Orthorhombic Ni5Si3 from first principles

This crystal was built from Ni5Ga3 (Cmmm) by replacing Ga by Si.

How was it computed?
VASP relaxed the cell in PBEsol, with PBE PAW potentials (Si, Ni), a 500 eV cutoff, Gaussian smearing of 0.1 eV. A copy was also relaxed with the machine-learned potential MACE-MPA-0.

Computing times, on virtual CPUs of a shared server
Method | k-points | One run
PBEsol (VASP) | 8×8×10 | 2.9 min on 1 CPU
TPSS (VASP) | 8×8×10 | 3.7 min on 6 CPUs
MACE-MPA-0 | n/a | under 1 s on 1 CPU
One run is the wall time to compute the 8-atom cell from scratch, at fixed geometry with those k-points, plus any analysis of its bands, orbitals and charges, which differs between methods.

The density of states is a broadened average over interpolated bands, and can be 20% or more from the value at the Fermi level itself. The properties listed below are for a state with no moment on Ni.

Where are the atoms?
The crystal is orthorhombic (Cmmm). Its primitive cell in POSCAR format:
Ni5Si3
1.0
0 -3.6752 -3.1553
0 3.6752 -3.1553
3.6817 0 0
Ni Si
5 3
Direct
0.7964 0.7964 0.5
0.2036 0.2036 0.5
0.5 0 0
0.5 0.5 0
0 0.5 0
0.2928 0.7072 0.5
0.7072 0.2928 0.5
0 0 0

What does the calculation predict?
Formation energy (eV/atom): PBEsol gives −0.571, MACE-MPA-0 gives −0.491
Volume per atom (Å³): PBEsol gives 10.67, MACE-MPA-0 gives 10.99
Bulk modulus (GPa): MACE-MPA-0 gives 183
Density of states at E_F (states/eV per atom): PBEsol gives 0.44
Shear modulus (GPa): MACE-MPA-0 gives 72
Debye temperature from elasticity (K): MACE-MPA-0 gives 478
Highest phonon at Γ (cm⁻¹): PBEsol gives 454, MACE-MPA-0 gives 420

It has no band gap in PBEsol, and the states at the Fermi level are mainly Ni d.

What is known of its stability?
At 0 K, PBEsol finds it unstable, with imaginary vibration at the zone centre (down to 47i cm⁻¹).